Tetragonal Bi2CrInS2O4 from first principles

Bi2CrInS2O4 was derived from Bi2CrGaO6 (R3) by replacing Ga by In, then replacing 33.3% of the O by S in an ordered pattern.

The geometry is from r2SCAN (500 eV cutoff) under symmetry constraints. Values from the hybrid HSE06 and PBEsol follow a separate relaxation.

Computing times, on virtual CPUs of a shared Intel Xeon server
Method | k-points | One run
r2SCAN | 5×5×5 | 2.6 min on 2 CPUs
PBEsol | 5×5×5 | 2.5 min on 1 CPU
HSE06 | 2×2×2 | 2 min on 1 CPU
PBEsol+DMFT (w2dynamics) | 6×6×6 | not given
One run is the wall time to compute the 10-atom cell from scratch, at fixed geometry with those k-points, plus any analysis of its bands, orbitals and charges, which differs between methods. Semilocal runs correct the energies, forces and stresses of HSE06 for a coarse k-mesh, and a single run's time leaves them out. DMFT's k-points and times are for primitive cells, which can have fewer atoms, and one run covers its bands and all the iterations of its loop.

An atom moved by 0.9 Å as the cell relaxed, so its bonds may not be those that it was built with. The cell's proportions changed by 45% as it relaxed. Spin-orbit coupling is left out of the properties listed below, though the crystal holds Bi. The formation energy's elemental references include the S8 molecule. The HSE06 k-mesh is coarse, which can put its gap about 0.1 eV off. Bulk Bi2CrInS2O4 was computed with parallel spins. At its relaxed geometry under PBEsol, the lower of two antiparallel starts ends within 15 meV per magnetic atom, so the true order is left open.

The crystal is tetragonal (I4mm). Its primitive cell in extended XYZ format, in Å:
10
Lattice="2.7515 1.5886 4.5011 -4.0137 0.8652 5.5201 -1.2599 -3.9067 5.5208" pbc="T T T"
S -2.791 -1.61 6.072
S 0.974 0.563 3.004
O -1.04 0.959 5.748
O 0.31 -1.379 5.748
O 0.363 1.769 8.043
O 1.713 -0.569 8.043
Cr -0.683 -0.393 4.354
In -1.722 -0.992 11.945
Bi -4.634 -2.673 10.946
Bi -0.622 -0.358 7.676

Property | Method and value
Band gap (eV) | r2SCAN gives 1.03, HSE06 gives 2.11, PBEsol gives 0.14
Formation energy (eV/atom) | r2SCAN gives −1.339, HSE06 gives −1.208, PBEsol gives −1.174
Spin moment per atom (μB) | r2SCAN gives 0.30, HSE06 gives 0.30, PBEsol gives 0.30
Volume per atom (Å³) | r2SCAN gives 17.21, HSE06 gives 17.11, PBEsol gives 16.88

In r2SCAN the conduction edge is mainly Cr d. Dynamical mean-field theory (PBEsol+DMFT in w2dynamics; U = 5.7 eV and J = 0.7 eV on Cr d; a static U of 8 eV on O p and 3 eV on S p) describes the paramagnet at 600 K. Such results depend on U and J, and a gap is typically 0.6 eV off. The paramagnet is an insulator, whose states are 63% Cr d just below the gap and 65% just above. It has a gap of about 1.4 eV and unscreened d moments of up to 2.9 μB.

At 0 K, r2SCAN finds no imaginary vibration at the zone centre.